Relaxed structures: Zr2CN

Films of Zr2CN with (110) faces were cut to different thicknesses. Each has the bulk's composition, and bare surfaces. Indices refer to the conventional cell of the ordered crystal (P4/mmm). On the cubic axes of the simpler crystal in which C and N aren't told apart, (110) is of the type {100}. The in-plane lattice was held at the bulk's, and all atoms relaxed.

The (110) surface of Zr2CN (P4/mmm), 4.7 Å film, relaxed in PBE (Quantum ESPRESSO):
8
Lattice="4.6479 0 0 0 4.6523 0 0 0 15.327" pbc="T T F"
N 0 0 6.524
C 2.324 2.326 6.492
Zr 2.324 0 6.574
Zr 0 2.326 6.602
Zr 0 0 8.725
C 2.324 0 8.835
N 0 2.326 8.803
Zr 2.324 2.326 8.753

The (110) surface of Zr2CN (P4/mmm), 7.0 Å film, relaxed in PBE (Quantum ESPRESSO):
12
Lattice="4.6479 0 0 0 4.6523 0 0 0 17.6541" pbc="T T F"
N 0 0 6.518
C 2.324 2.326 6.451
Zr 2.324 0 6.588
Zr 0 2.326 6.626
Zr 0 0 8.827
C 2.324 0 8.827
N 0 2.326 8.827
Zr 2.324 2.326 8.827
Zr 0 2.326 11.028
N 0 0 11.136
Zr 2.324 0 11.066
C 2.324 2.326 11.203

The (110) surface of Zr2CN (P4/mmm), 9.3 Å film, relaxed in PBE (Quantum ESPRESSO):
16
Lattice="4.6479 0 0 0 4.6523 0 0 0 19.9811" pbc="T T F"
C 2.324 2.326 6.459
N 0 0 6.556
Zr 2.324 0 6.595
Zr 0 2.326 6.621
C 2.324 0 8.769
N 0 2.326 8.759
Zr 0 0 8.868
Zr 2.324 2.326 8.859
Zr 2.324 0 11.122
Zr 0 2.326 11.113
N 0 0 11.222
C 2.324 2.326 11.213
Zr 0 0 13.361
N 0 2.326 13.425
Zr 2.324 2.326 13.386
C 2.324 0 13.523

The (110) surface of Zr2CN (P4/mmm), 11.6 Å film, relaxed in PBE (Quantum ESPRESSO):
20
Lattice="4.6479 0 0 0 4.6523 0 0 0 22.3082" pbc="T T F"
C 2.324 2.326 6.464
N 0 0 6.572
Zr 2.324 0 6.599
Zr 0 2.326 6.632
C 2.324 0 8.769
N 0 2.326 8.779
Zr 0 0 8.895
Zr 2.324 2.326 8.873
N 0 0 11.154
Zr 2.324 0 11.154
Zr 0 2.326 11.154
C 2.324 2.326 11.154
Zr 0 0 13.413
Zr 2.324 2.326 13.436
C 2.324 0 13.539
N 0 2.326 13.529
N 0 0 15.736
Zr 2.324 0 15.709
Zr 0 2.326 15.677
C 2.324 2.326 15.844
